Relaxed structures: LiAuSn

In LiAuSn, every Li atom was replaced by Sc or Cd. Each began in the structure of LiAuSn, and the atoms and the lattice relaxed within its symmetry.

LiAuSn (P63/mmc), relaxed in r2SCAN (VASP):
{"group": "P6_3/mmc", "cell": {"a": 4.686, "c": 6.105}, "sites": [["Au", "2c", "1/3", "2/3", 0.25], ["Li", "2a", 0, 0, 0], ["Sn", "2d", "1/3", "2/3", 0.75]]}

LiAuSn (P63/mmc), relaxed in PBEsol (VASP):
{"group": "P6_3/mmc", "cell": {"a": 4.676, "c": 5.996}, "sites": [["Au", "2c", "1/3", "2/3", 0.25], ["Li", "2a", 0, 0, 0], ["Sn", "2d", "1/3", "2/3", 0.75]]}

LiAuSn (P63/mmc), relaxed in r2SCAN+rVV10 (VASP):
{"group": "P6_3/mmc", "cell": {"a": 4.671, "c": 6.058}, "sites": [["Au", "2c", "1/3", "2/3", 0.25], ["Li", "2a", 0, 0, 0], ["Sn", "2d", "1/3", "2/3", 0.75]]}

ScAuSn (P63/mmc), unstable to distortion according to a learned potential, relaxed in PBEsol (VASP):
{"group": "P6_3/mmc", "cell": {"a": 4.659, "c": 6.416}, "sites": [["Au", "2c", "1/3", "2/3", 0.25], ["Sc", "2a", 0, 0, 0], ["Sn", "2d", "1/3", "2/3", 0.75]]}

CdAuSn (P63/mmc), unstable to distortion according to a learned potential, relaxed in PBEsol (VASP):
{"group": "P6_3/mmc", "cell": {"a": 5.078, "c": 5.75}, "sites": [["Au", "2c", "1/3", "2/3", 0.25], ["Cd", "2a", 0, 0, 0], ["Sn", "2d", "1/3", "2/3", 0.75]]}

CdAuSn (P63/mmc), unstable to distortion according to a learned potential, relaxed in r2SCAN+rVV10 (VASP):
{"group": "P6_3/mmc", "cell": {"a": 5.105, "c": 5.756}, "sites": [["Au", "2c", "1/3", "2/3", 0.25], ["Cd", "2a", 0, 0, 0], ["Sn", "2d", "1/3", "2/3", 0.75]]}

ScAuSn (P63/mmc), held on the lattice of LiAuSn, relaxed in r2SCAN (VASP):
{"group": "P6_3/mmc", "cell": {"a": 4.686, "c": 6.105}, "sites": [["Au", "2c", "1/3", "2/3", 0.25], ["Sc", "2a", 0, 0, 0], ["Sn", "2d", "1/3", "2/3", 0.75]]}

ScAuSn (P63/mmc), held on the lattice of LiAuSn, relaxed in PBEsol (VASP):
{"group": "P6_3/mmc", "cell": {"a": 4.676, "c": 5.996}, "sites": [["Au", "2c", "1/3", "2/3", 0.25], ["Sc", "2a", 0, 0, 0], ["Sn", "2d", "1/3", "2/3", 0.75]]}
